Computed properties of PbMg3Se4 (Cmmm)

This crystal was modelled from PbSn3Se4 (Cmmm) by replacing Sn by Mg.

GPAW relaxed the cell in PBEsol, with GPAW's PBE PAW data sets, plane waves to 550 eV, Gaussian smearing of 0.02 eV. That geometry also served for the hybrid HSE06 (VASP). A copy was also relaxed with the machine-learned potential SevenNet-0 and r2SCAN (VASP).

Computing times, on virtual CPUs of a shared AMD EPYC server
Method | k-points | One run
PBEsol (GPAW) | 4×4×6 | 3.1 min on 2 CPUs
r2SCAN (VASP) | 4×4×6 | not given
rMGGAC (VASP) | 4×4×6 | not given
B1WC (VASP) | 2×2×3 | not given
HSE06 (VASP) | 2×2×3 | not given
SevenNet-0 | n/a | under 1 s on 1 CPU
One run is the wall time to compute the 8-atom cell from scratch, at fixed geometry with those k-points, plus any analysis of its bands, orbitals and charges, which differs between methods.

Spin-orbit coupling is left out of the properties listed below, though the crystal holds Pb.

Property | PBEsol | HSE06 | SevenNet-0 | r2SCAN
Band gap (eV) | 0.86 | 1.49 | n/a | 1.42
Formation energy (eV/atom) | −1.026 | n/a | −1.005 | −1.197
Volume per atom (Å³) | 22.45 | n/a | 23.51 | 22.86
Bulk modulus (GPa) | 62 | n/a | 63 | 62
Harmonic-mean electron mass (m_e) | 0.287 | n/a | n/a | 0.301
Harmonic-mean hole mass (m_e) | 0.48 | n/a | n/a | 0.52
Shear modulus (GPa) | 35 | n/a | 28 | 36
Debye temperature from elasticity (K) | 297 | n/a | 267 | 301

In PBEsol the gap is indirect; the valence edge is mainly Se p and Pb s; the conduction edge is mainly Mg s.

At 0 K, PBEsol finds no imaginary vibration at the zone centre.

The crystal is orthorhombic, Cmmm (No. 65), with a = 8.011 Å, b = 11.273 Å, c = 3.978 Å. Its sites are Se 4h (0.273, 0, 1/2), 4i (0, 0.2611, 0); Mg 2b (0, 1/2, 0), 4f (1/4, 1/4, 1/2); Pb 2a (0, 0, 0). Mg has 6 Se at 2.69 to 2.83 Å; Pb has 6 Se at 2.94 to 2.96 Å.